Relaxed structures: Sn5OSe4

In Sn5OSe4, every Sn atom was replaced by Ge, Sr or Cd. Each began in the structure of Sn5OSe4, and the atoms and the lattice relaxed within its symmetry.

Sn5OSe4 (I4/mmm), unstable to distortion according to a learned potential, relaxed in PBEsol (VASP):
{"group": "I4/mmm", "cell": {"a": 4.126, "c": 28.701}, "sites": [["O", "2b", 0, 0, 0.5], ["Se", "4e", 0, 0, 0.0993], ["Se", "4e", 0, 0, 0.3027], ["Sn", "2a", 0, 0, 0], ["Sn", "4e", 0, 0, 0.2008], ["Sn", "4e", 0, 0, 0.4198]]}

Ge5OSe4 (I4/mmm), held on the lattice of Sn5OSe4, relaxed in PBEsol (VASP):
{"group": "I4/mmm", "cell": {"a": 4.12, "c": 28.762}, "sites": [["Ge", "2a", 0, 0, 0], ["Ge", "4e", 0, 0, 0.2073], ["Ge", "4e", 0, 0, 0.4305], ["O", "2b", 0, 0, 0.5], ["Se", "4e", 0, 0, 0.0907], ["Se", "4e", 0, 0, 0.2965]]}
